Relaxed structures: Cu3Se2

In Cu3Se2, one Cu atom in 18 (7-fold site) was replaced by Li, Zn or In. All runs used one cell of 30 atoms, in which the atoms and the lattice relaxed.

Cu3Se2 (Cm), relaxed in PBEsol (VASP):
{"group": "Cm", "cell": {"a": 8.823, "b": 8.821, "c": 4.335, "beta": 90.03}, "sites": [["Cu", "2a", 0.1457, 0.5, 0.7649], ["Cu", "2a", 0.3542, 0, 0.765], ["Cu", "4b", 0.25, 0.25, 0], ["Cu", "4b", 0.5, 0.3542, 0.2351], ["Se", "2a", 0.2327, 0, 0.2701], ["Se", "2a", 0.2674, 0.5, 0.2701], ["Se", "4b", 0, 0.2673, 0.7299]]}

Li substituting for Cu (7-fold site) in Cu3Se2 (Cm), 1 in 18, relaxed in PBEsol (VASP):
30
Lattice="6.2323 -0.0566 4.3796 -0.0566 6.2323 4.3796 -6.1573 -6.1573 4.3534" pbc="T T T"
Cu -0.031 0.019 0.073
Se -1.414 -1.649 3.188
Se 1.453 1.669 3.218
Cu -0.891 2.253 3.394
Cu -3.079 -3.115 4.339
Cu 0.004 0.018 4.37
Cu 3.107 3.057 4.453
Cu -3.959 -5.273 5.422
Cu -2.195 -0.882 5.384
Cu 4.032 -0.938 5.423
Cu 2.206 0.887 5.423
Se -1.602 -4.747 5.547
Se 1.676 -1.469 5.513
Se 4.568 1.423 5.617
Se -1.667 1.477 5.563
Se 1.616 4.76 5.563
Se 1.482 -4.614 7.556
Cu 0.921 -2.224 7.621
Li -5.197 -2.053 7.613
Se -1.469 -1.662 7.556
Se 1.439 1.674 7.568
Se 4.757 4.541 7.598
Cu -0.873 -4.017 7.742
Cu -0.923 2.222 7.725
Cu 0.892 4.037 7.699
Cu -0.027 0.009 8.719
Cu 3.106 3.092 8.75
Se 1.683 -1.461 9.755
Cu -2.185 -0.871 9.801
Cu 2.206 0.893 9.764

Zn substituting for Cu (7-fold site) in Cu3Se2 (Cm), 1 in 18, relaxed in PBEsol (VASP):
30
Lattice="6.2627 -0.0343 4.3494 -0.0343 6.2627 4.3494 -6.2194 -6.2194 4.3363" pbc="T T T"
Se -1.44 -1.669 3.177
Se 1.472 1.622 3.173
Cu -0.917 2.231 3.364
Cu -3.102 -3.137 4.329
Cu -0.001 -0.004 4.361
Cu 6.233 0.003 4.38
Cu 3.152 3.085 4.38
Cu -3.991 -5.321 5.337
Se -4.559 -1.41 5.422
Cu -2.199 -0.89 5.368
Cu 4.055 -0.919 5.393
Cu 2.23 0.907 5.393
Se -1.633 -4.782 5.524
Se 1.696 -1.453 5.506
Se -1.674 1.474 5.532
Se 1.647 4.795 5.521
Se 4.591 1.442 5.565
Se 1.472 -4.604 7.506
Se -1.455 -1.677 7.506
Se 1.445 1.674 7.527
Se 4.736 4.587 7.523
Zn -5.321 -2.173 7.599
Cu 0.913 -2.235 7.609
Cu -0.888 -4.036 7.691
Cu -0.919 2.23 7.679
Cu 0.889 4.037 7.684
Cu -0.022 0.012 8.679
Cu 3.11 3.114 8.711
Cu -2.207 -0.877 9.686
Cu 2.224 0.915 9.718

In substituting for Cu (7-fold site) in Cu3Se2 (Cm), 1 in 18, relaxed in PBEsol (VASP):
30
Lattice="6.286 -0.0173 4.3804 -0.0173 6.286 4.3804 -6.2861 -6.2861 4.4059" pbc="T T T"
Se -1.452 -1.692 3.23
Se 1.501 1.537 3.224
Cu -0.947 2.205 3.428
Cu -3.119 -3.216 4.327
Cu -0.018 -0.026 4.434
Cu 6.24 0.053 4.455
Cu 3.204 3.089 4.455
Cu -4.03 -5.356 5.4
Cu -2.206 -0.908 5.421
Cu 4.07 -0.904 5.484
Cu 2.248 0.919 5.484
Se -1.668 -4.819 5.576
Se 1.705 -1.447 5.577
Se -1.687 1.465 5.606
Se 4.621 1.47 5.636
Se 1.697 4.849 5.687
Se 1.424 -4.685 7.58
Cu 0.838 -2.314 7.578
In -5.304 -2.153 7.626
Se -1.533 -1.728 7.58
Se 1.443 1.682 7.611
Se 4.671 4.636 7.605
Cu -0.917 2.235 7.749
Cu -0.941 -4.093 7.774
Cu 0.888 4.04 7.814
Cu -0.082 0.016 8.707
Cu 3.109 3.117 8.814
Se 1.72 -1.431 9.652
Cu -2.221 -0.895 9.78
Cu 2.226 0.928 9.802
